Computed properties of Ru3RhPt (P3m1)

Ru3RhPt was derived from Ru3CoAg (P3m1; itself made from Pt2Al3 by substitution) by replacing Ag by Pt, then replacing Co by Rh.

How was it computed?
VASP relaxed the cell in PBEsol, with PBE PAW potentials (Ru_pv, Rh_pv, Pt), a 450 eV cutoff, Gaussian smearing of 0.1 eV. A copy was also relaxed with the machine-learned potential MACE-MPA-0.

Computing times, on virtual CPUs of a shared server
Method | k-points | One run
PBEsol (VASP) | 10×10×7 | 91 s on 1 CPU
r2SCAN (VASP) | 10×10×7 | 5.3 min on 2 CPUs
MACE-MPA-0 | n/a | under 1 s on 1 CPU
One run is the wall time to compute the 5-atom cell from scratch, at fixed geometry with those k-points, plus any analysis of its bands, orbitals and charges, which differs between methods.

A machine-learned potential finds that this structure, once disturbed, distorts and gains at least 356 meV per atom. The density of states is a broadened average over interpolated bands, and can be 20% or more from the value at the Fermi level itself.

What does the calculation predict?
Formation energy (eV/atom): PBEsol gives 0.649, MACE-MPA-0 gives 0.569
Volume per atom (Å³): PBEsol gives 15.47, MACE-MPA-0 gives 16.04
Bulk modulus (GPa): MACE-MPA-0 gives 231
Density of states at E_F (states/eV per atom): PBEsol gives 1.67

It has no band gap in PBEsol, and the states at the Fermi level are mainly Ru d.

What is known of its stability?
At 0 K, MACE-MPA-0 finds it unstable, with imaginary vibration in a supercell of 40 atoms (down to 43i cm⁻¹). In PBEsol it is unstable against its elements.

Where are the atoms?
The crystal is trigonal, P3m1 (No. 156), with a = 4.113 Å, c = 5.279 Å. Its sites are Rh 1b (1/3, 2/3, 0.096); Ru 1a (0, 0, 0.106), 1b (1/3, 2/3, 0.587), 1c (2/3, 1/3, 0.367); Pt 1c (2/3, 1/3, 0.844).